Relaxed structures: CaMg2PAs

One point defect at a time was put into CaMg2PAs: Ca vacancy; P-on-As antisite. The perfect cell has 45 atoms. Its lattice was held, and the atoms relaxed.

A neutral Ca vacancy in CaMg2PAs (P3m1), 45-atom cell, spin-polarized, relaxed in r2SCAN (VASP):
{"group": "R3m", "cell": {"a": 12.855, "c": 21.11}, "sites": [["As", "9b", 0.1092, 0.5546, 0.7527], ["As", "9b", 0.1103, 0.2207, 0.4164], ["As", "9b", 0.1108, 0.2216, 0.7522], ["Ca", "3a", 0, 0, 0.3312], ["Ca", "3a", 0, 0, 0.668], ["Ca", "18c", 0.0041, 0.3356, 0.6659], ["Mg", "9b", 0.1068, 0.2137, 0.8855], ["Mg", "9b", 0.1102, 0.2205, 0.5471], ["Mg", "9b", 0.1105, 0.5552, 0.8813], ["Mg", "9b", 0.221, 0.1105, 0.4589], ["Mg", "9b", 0.2211, 0.4423, 0.4591], ["Mg", "9b", 0.222, 0.111, 0.1249], ["P", "9b", 0.2184, 0.4368, 0.5814], ["P", "9b", 0.2208, 0.1104, 0.5833], ["P", "9b", 0.2214, 0.4427, 0.9166]]}

A neutral Ca vacancy in CaMg2PAs (P3m1), 45-atom cell, spin-polarized, relaxed in PBEsol (VASP):
{"group": "R3m", "cell": {"a": 12.829, "c": 20.868}, "sites": [["As", "9b", 0.1095, 0.5547, 0.7504], ["As", "9b", 0.1103, 0.2206, 0.4149], ["As", "9b", 0.1107, 0.2214, 0.751], ["Ca", "3a", 0, 0, 0.3309], ["Ca", "3a", 0, 0, 0.6678], ["Ca", "18c", 0.0031, 0.3346, 0.6658], ["Mg", "9b", 0.1068, 0.2137, 0.8866], ["Mg", "9b", 0.1101, 0.2202, 0.5475], ["Mg", "9b", 0.1105, 0.5552, 0.8813], ["Mg", "9b", 0.221, 0.4421, 0.4593], ["Mg", "9b", 0.2216, 0.1108, 0.1243], ["Mg", "9b", 0.2219, 0.1109, 0.4584], ["P", "9b", 0.2183, 0.4366, 0.5835], ["P", "9b", 0.221, 0.1105, 0.5848], ["P", "9b", 0.2215, 0.4429, 0.9179]]}

A neutral P-on-As antisite in CaMg2PAs (P3m1), 45-atom cell, relaxed in r2SCAN (VASP):
{"group": "R3m", "cell": {"a": 12.855, "c": 21.11}, "sites": [["As", "3a", 0, 0, 0.1963], ["As", "3a", 0, 0, 0.5294], ["As", "18c", 0.0001, 0.3328, 0.8629], ["Ca", "9b", 0.22, 0.11, 0.7786], ["Ca", "9b", 0.222, 0.111, 0.1114], ["Ca", "9b", 0.2222, 0.4443, 0.1113], ["Mg", "3a", 0, 0, 0.3257], ["Mg", "3a", 0, 0, 0.6585], ["Mg", "3a", 0, 0, 0.9913], ["Mg", "9b", 0.1094, 0.2187, 0.9024], ["Mg", "9b", 0.111, 0.5555, 0.2361], ["Mg", "9b", 0.1111, 0.5555, 0.903], ["Mg", "18c", 0, 0.3336, 0.6588], ["P", "3a", 0, 0, 0.8646], ["P", "9b", 0.1108, 0.5554, 0.0277], ["P", "9b", 0.1108, 0.2217, 0.0273], ["P", "9b", 0.111, 0.222, 0.6944]]}

A neutral P-on-As antisite in CaMg2PAs (P3m1), 45-atom cell, relaxed in PBEsol (VASP):
{"group": "R3m", "cell": {"a": 12.829, "c": 20.868}, "sites": [["As", "3a", 0, 0, 0.5282], ["As", "3a", 0, 0, 0.8611], ["As", "18c", 0.0002, 0.3329, 0.1947], ["Ca", "9b", 0.2197, 0.1098, 0.1119], ["Ca", "9b", 0.222, 0.111, 0.4446], ["Ca", "9b", 0.2221, 0.4442, 0.4444], ["Mg", "3a", 0, 0, 0.3251], ["Mg", "3a", 0, 0, 0.6596], ["Mg", "3a", 0, 0, 0.9921], ["Mg", "9b", 0.1093, 0.2186, 0.2354], ["Mg", "9b", 0.111, 0.5555, 0.5691], ["Mg", "9b", 0.1111, 0.5556, 0.2362], ["Mg", "18c", 0, 0.3335, 0.9927], ["P", "3a", 0, 0, 0.1965], ["P", "9b", 0.1108, 0.5554, 0.3626], ["P", "9b", 0.1108, 0.2217, 0.3621], ["P", "9b", 0.111, 0.222, 0.0291]]}
